Relaxed structures: Sr2IrAuIn4

Films of Sr2IrAuIn4 with (010) faces were cut to different thicknesses. Each has the bulk's composition, and bare surfaces. Indices refer to the conventional cell of the ordered crystal (Amm2). The in-plane lattice was held at the bulk's, and all atoms relaxed.

The (010) surface of Sr2IrAuIn4 (Amm2), 4.5 Å film, relaxed in r2SCAN:
16
Lattice="11.1774 0 0 0 7.9371 0 0 0 15.2426" pbc="T T F"
In 2.097 1.729 6.217
In 2.097 6.208 6.217
Sr 5.934 0 6.414
Au 3.835 3.969 6.52
In 10.186 2.181 6.575
In 10.186 5.756 6.575
Sr 7.06 3.969 6.678
Ir 8.859 0 7.439
Ir 3.271 0 7.804
Sr 1.472 3.969 8.564
In 4.597 2.181 8.667
Au 9.424 3.969 8.722
In 4.597 5.756 8.667
Sr 0.345 0 8.829
In 7.686 1.729 9.026
In 7.686 6.208 9.026

The (010) surface of Sr2IrAuIn4 (Amm2), 4.5 Å film, relaxed in PBEsol:
16
Lattice="10.9542 0 0 0 7.8721 0 0 0 15.2426" pbc="T T F"
In 2.048 1.703 6.215
In 2.048 6.169 6.215
Sr 5.823 0 6.421
Au 3.738 3.936 6.514
In 9.992 2.184 6.568
In 9.992 5.688 6.568
Sr 6.91 3.936 6.685
Ir 8.698 0 7.415
Ir 3.221 0 7.827
Sr 1.433 3.936 8.558
In 4.515 2.184 8.674
Au 9.215 3.936 8.729
In 4.515 5.688 8.674
Sr 0.346 0 8.822
In 7.525 1.703 9.028
In 7.525 6.169 9.028

The (010) surface of Sr2IrAuIn4 (Amm2), 6.7 Å film, relaxed in r2SCAN:
24
Lattice="11.1774 0 0 0 7.9371 0 0 0 17.4851" pbc="T T F"
In 10.159 2.251 6.314
In 10.159 5.686 6.314
Sr 5.689 0 6.396
Sr 7.098 3.969 6.461
Ir 8.745 0 6.705
In 2.306 1.566 6.682
Au 3.796 3.969 6.745
In 2.306 6.371 6.682
Ir 3.221 0 8.743
Sr 11.017 0 8.743
In 7.881 1.543 8.743
In 4.82 2.284 8.743
Sr 1.24 3.969 8.743
Au 9.368 3.969 8.743
In 4.82 5.653 8.743
In 7.881 6.394 8.743
Au 3.796 3.969 10.74
Ir 8.745 0 10.78
In 2.306 1.566 10.803
In 2.306 6.371 10.803
Sr 7.098 3.969 11.024
Sr 5.689 0 11.089
In 10.159 2.251 11.171
In 10.159 5.686 11.171

The (010) surface of Sr2IrAuIn4 (Amm2), 6.7 Å film, relaxed in PBEsol:
24
Lattice="10.9542 0 0 0 7.8721 0 0 0 17.4851" pbc="T T F"
Sr 5.56 0 6.421
In 9.991 2.247 6.352
In 9.991 5.625 6.352
Sr 6.955 3.936 6.47
Ir 8.575 0 6.718
In 2.226 1.547 6.67
Au 3.71 3.936 6.717
In 2.226 6.325 6.67
Ir 3.157 0 8.743
Sr 10.792 0 8.743
In 7.708 1.543 8.743
In 4.721 2.283 8.743
Sr 1.275 3.936 8.743
Au 9.204 3.936 8.743
In 4.721 5.589 8.743
In 7.708 6.329 8.743
Ir 8.575 0 10.767
In 2.226 1.547 10.815
Au 3.71 3.936 10.768
In 2.226 6.325 10.815
Sr 6.955 3.936 11.016
Sr 5.56 0 11.064
In 9.991 2.247 11.133
In 9.991 5.625 11.133

The (010) surface of Sr2IrAuIn4 (Amm2), 9.0 Å film, relaxed in r2SCAN:
32
Lattice="11.1774 0 0 0 7.9371 0 0 0 19.7277" pbc="T T F"
Sr 5.779 0 6.378
In 10.05 2.309 6.358
In 10.05 5.628 6.358
In 2.432 1.512 6.547
In 2.432 6.425 6.547
Au 3.82 3.969 6.628
Sr 7.015 3.969 6.582
Ir 8.73 0 6.804
Sr 11.108 0 8.628
Sr 1.351 3.969 8.638
In 4.708 2.276 8.724
In 4.708 5.661 8.724
Ir 3.155 0 8.763
In 7.882 1.542 8.845
Au 9.406 3.969 8.826
In 7.882 6.395 8.845
In 2.294 1.542 10.882
Au 3.818 3.969 10.901
In 2.294 6.395 10.882
Ir 8.744 0 10.965
In 10.297 2.276 11.004
In 10.297 5.661 11.004
Sr 5.52 0 11.1
Sr 6.94 3.969 11.089
Ir 3.141 0 12.924
Sr 1.426 3.969 13.146
Au 9.408 3.969 13.1
In 8.021 1.512 13.18
In 8.021 6.425 13.18
Sr 0.19 0 13.349
In 4.461 2.309 13.37
In 4.461 5.628 13.37

The (010) surface of Sr2IrAuIn4 (Amm2), 9.0 Å film, relaxed in PBEsol:
32
Lattice="10.9542 0 0 0 7.8721 0 0 0 19.7277" pbc="T T F"
Sr 5.628 0 6.424
In 9.942 2.282 6.407
In 9.942 5.59 6.407
In 2.288 1.516 6.579
Au 3.718 3.936 6.618
Sr 6.911 3.936 6.571
In 2.288 6.356 6.579
Ir 8.572 0 6.806
Sr 10.859 0 8.692
In 4.625 2.278 8.714
Sr 1.362 3.936 8.69
In 4.625 5.594 8.714
Ir 3.08 0 8.759
In 7.713 1.534 8.838
Au 9.238 3.936 8.809
In 7.713 6.338 8.838
In 2.236 1.534 10.89
Au 3.761 3.936 10.919
In 2.236 6.338 10.89
Sr 5.381 0 11.036
Ir 8.557 0 10.969
In 10.102 2.278 11.014
Sr 6.839 3.936 11.038
In 10.102 5.594 11.014
Ir 3.095 0 12.922
In 7.765 1.516 13.149
Au 9.195 3.936 13.11
In 7.765 6.356 13.149
Sr 1.434 3.936 13.157
Sr 0.151 0 13.304
In 4.465 2.282 13.32
In 4.465 5.59 13.32

The (010) surface of Sr2IrAuIn4 (Amm2), 11.2 Å film, relaxed in r2SCAN:
40
Lattice="11.1774 0 0 0 7.9371 0 0 0 21.9702" pbc="T T F"
In 10.132 2.294 6.352
In 10.132 5.643 6.352
Sr 5.724 0 6.469
Sr 7.031 3.969 6.535
In 2.361 1.54 6.583
Au 3.77 3.969 6.594
In 2.361 6.397 6.583
Ir 8.766 0 6.751
Sr 11.131 0 8.655
In 4.668 2.324 8.719
Au 9.44 3.969 8.738
In 4.668 5.613 8.719
Ir 3.135 0 8.782
In 7.924 1.534 8.798
Sr 1.382 3.969 8.76
In 7.924 6.403 8.798
Sr 5.535 0 10.985
Ir 8.708 0 10.985
In 2.354 1.506 10.985
In 10.203 2.304 10.985
Au 3.837 3.969 10.985
Sr 6.981 3.969 10.985
In 10.203 5.634 10.985
In 2.354 6.431 10.985
Ir 3.135 0 13.188
In 7.924 1.534 13.172
Sr 1.382 3.969 13.21
Au 9.44 3.969 13.232
In 7.924 6.403 13.172
Sr 11.131 0 13.315
In 4.668 2.324 13.251
In 4.668 5.613 13.251
Ir 8.766 0 15.22
In 2.361 1.54 15.387
Au 3.77 3.969 15.377
Sr 7.031 3.969 15.435
In 2.361 6.397 15.387
Sr 5.724 0 15.502
In 10.132 2.294 15.618
In 10.132 5.643 15.618

The (010) surface of Sr2IrAuIn4 (Amm2), 11.2 Å film, relaxed in PBEsol:
40
Lattice="10.9542 0 0 0 7.8721 0 0 0 21.9702" pbc="T T F"
In 9.977 2.273 6.396
In 9.977 5.599 6.396
Sr 5.585 0 6.489
Sr 6.909 3.936 6.532
In 2.27 1.54 6.605
Au 3.699 3.936 6.605
In 2.27 6.332 6.605
Ir 8.589 0 6.771
Sr 10.883 0 8.692
In 4.598 2.31 8.734
Au 9.258 3.936 8.74
In 4.598 5.563 8.734
Ir 3.069 0 8.784
In 7.735 1.531 8.807
Sr 1.383 3.936 8.781
In 7.735 6.342 8.807
Sr 5.403 0 10.985
Ir 8.524 0 10.985
In 2.276 1.499 10.985
In 10.028 2.295 10.985
Au 3.779 3.936 10.985
Sr 6.874 3.936 10.985
In 10.028 5.577 10.985
In 2.276 6.373 10.985
Ir 3.069 0 13.187
In 7.735 1.531 13.163
In 4.598 2.31 13.236
Sr 1.383 3.936 13.19
Au 9.258 3.936 13.23
In 4.598 5.563 13.236
In 7.735 6.342 13.163
Sr 10.883 0 13.278
Ir 8.589 0 15.199
In 2.27 1.54 15.365
Au 3.699 3.936 15.365
Sr 6.909 3.936 15.438
In 2.27 6.332 15.365
Sr 5.585 0 15.481
In 9.977 2.273 15.575
In 9.977 5.599 15.575
